Relaxed structures: W6Cr7

Biaxial strain was applied to W6Cr7 in the (0001) plane. Positive strain is tensile. The atoms and the rest of the lattice relaxed, so that the only stress is the imposed one.

W6Cr7 (R-3m), -1.5% biaxial strain in the (0001) plane, relaxed in PBE:
{"group": "R-3m", "cell": {"a": 4.749, "c": 26.987}, "sites": [["Cr", "3a", 0, 0, 0], ["Cr", "18h", 0.0025, 0.5013, 0.4085], ["W", "6c", 0, 0, 0.1679], ["W", "6c", 0, 0, 0.3501], ["W", "6c", 0, 0, 0.4524]]}

W6Cr7 (R-3m), -0.75% biaxial strain in the (0001) plane, relaxed in PBE:
{"group": "R-3m", "cell": {"a": 4.785, "c": 26.809}, "sites": [["Cr", "3a", 0, 0, 0], ["Cr", "18h", 0.0025, 0.5013, 0.4085], ["W", "6c", 0, 0, 0.1678], ["W", "6c", 0, 0, 0.3501], ["W", "6c", 0, 0, 0.4523]]}

W6Cr7 (R-3m), +0.75% biaxial strain in the (0001) plane, relaxed in PBE:
{"group": "R-3m", "cell": {"a": 4.857, "c": 26.486}, "sites": [["Cr", "3a", 0, 0, 0], ["Cr", "18h", 0.0024, 0.5012, 0.4085], ["W", "6c", 0, 0, 0.1676], ["W", "6c", 0, 0, 0.3502], ["W", "6c", 0, 0, 0.4519]]}

W6Cr7 (R-3m), +1.5% biaxial strain in the (0001) plane, relaxed in PBE:
{"group": "R-3m", "cell": {"a": 4.893, "c": 26.336}, "sites": [["Cr", "3a", 0, 0, 0], ["Cr", "18h", 0.0024, 0.5012, 0.4085], ["W", "6c", 0, 0, 0.1676], ["W", "6c", 0, 0, 0.3502], ["W", "6c", 0, 0, 0.4518]]}

W6Cr7 (R-3m), +1.5% biaxial strain in the (0001) plane, other dimensions held, relaxed in PBE:
{"group": "R-3m", "cell": {"a": 4.893, "c": 26.64}, "sites": [["Cr", "3a", 0, 0, 0], ["Cr", "18h", 0.0024, 0.5012, 0.4085], ["W", "6c", 0, 0, 0.1677], ["W", "6c", 0, 0, 0.3502], ["W", "6c", 0, 0, 0.4519]]}
